Pb2SiC (R3m)

This crystal was modelled from Ge2SiC (R3m; itself made from Ge by substitution) by replacing Ge by Pb.

How was it computed?
LDA: plane-wave DFT, gave the structure
MACE-MPA-0: machine-learned potential, relaxed for itself

Computing times, on virtual CPUs of a shared Intel Xeon (Granite Rapids) server
Method | k-points | One run
LDA | 12×12×12 | 2 min on 1 CPU
r2SCAN | 12×12×12 | 2 min on 1 CPU
MACE-MPA-0 | n/a | under 1 s on 1 CPU
One run is the wall time to compute the 4-atom cell from scratch, at fixed geometry with those k-points, plus any analysis of its bands, orbitals and charges, which differs between methods.

The cell's proportions changed by 42% as it relaxed. A machine-learned potential finds that this structure, once disturbed, distorts and gains at least 24 meV per atom. The density of states is a broadened average over interpolated bands, and can be 20% or more from the value at the Fermi level itself. The formation energy's elemental references include diamond-cubic C. The Fermi velocity is from interpolated bands, which at times puts it 10 to 20% too low.

What does the calculation predict?
Method | Formation energy (eV/atom) | Volume per atom (Å³) | Density of states at E_F (states/eV per atom) | Mean Fermi velocity (10⁵ m/s)
LDA | 0.843 | 22.91 | 0.32 | 6.7
MACE-MPA-0 | 0.716 | 26.00 | n/a | n/a

It has no band gap in LDA.

What is known of its stability?
At 0 K, MACE-MPA-0 finds almost no stiffness against one strain. In LDA it is unstable against its elements.

Where are the atoms?
The crystal is trigonal, R3m (No. 160, hexagonal axes), with a = 3.553 Å, c = 25.144 Å. Its sites are C 3a (0, 0, 0.1084); Si 3a (0, 0, 0.0393); Pb 3a (0, 0, 0.6189), 3a (0, 0, 0.4834).